Computed properties of Zn6S3SeTe2 (P3m1)

Zn6S3SeTe2 was modelled from Cd6S3SeTe2 (P3m1; itself made from CdTe by substitution) by replacing Cd by Zn.

We optimised the atoms and lattice with plane-wave LDA in GPAW, keeping the symmetry. We then ran the hybrid HSEsol (VASP) on the result. For comparison we relaxed it with the machine-learned potential PET-OMAD-S.

Computing times, on virtual CPUs of a shared server
Method | k-points | One run
LDA (GPAW) | 8×8×2 | 3.6 min on 4 CPUs
r2SCAN+D3(BJ) (VASP) | 8×8×2 | not given
HSEsol (VASP) | 5×5×1 | not given
PET-OMAD-S | n/a | under 1 s on 1 CPU
One run is the wall time to compute the 12-atom cell from scratch, at fixed geometry with those k-points, plus any analysis of its bands, orbitals and charges, which differs between methods.

Spin-orbit coupling is left out of the properties listed below, though the crystal holds Te. The formation energy's elemental references include the S8 molecule.

data_Zn6S3SeTe2
_symmetry_space_group_name_H-M 'P3m1'
_symmetry_Int_Tables_number 156
_cell_length_a 3.929
_cell_length_b 3.929
_cell_length_c 19.398
_cell_angle_alpha 90
_cell_angle_beta 90
_cell_angle_gamma 120
loop_
_atom_site_label
_atom_site_fract_x
_atom_site_fract_y
_atom_site_fract_z
S1 0.6667 0.3333 0.1164
S2 0.6667 0.3333 0.4568
S3 0.3333 0.6667 0.9631
Se1 0.6667 0.3333 0.8025
Zn1 0.6667 0.3333 0.9977
Zn2 0.3333 0.6667 0.1507
Zn3 0.6667 0.3333 0.3394
Zn4 0.3333 0.6667 0.4911
Zn5 0.6667 0.3333 0.6792
Zn6 0.3333 0.6667 0.8447
Te1 0.3333 0.6667 0.284
Te2 0.3333 0.6667 0.6244

Method | Band gap (eV) | Formation energy (eV/atom) | Volume per atom (Å³) | Bulk modulus (GPa)
LDA | 0.31 | −0.634 | 21.61 | n/a
HSEsol | 1.34 | n/a | n/a | n/a
PET-OMAD-S | n/a | −0.599 | 22.57 | 61

In LDA the gap is direct; the valence edge is mainly Te p; the conduction edge is mainly Zn s and S s.

At 0 K, PET-OMAD-S finds no imaginary vibration in a supercell of 48 atoms.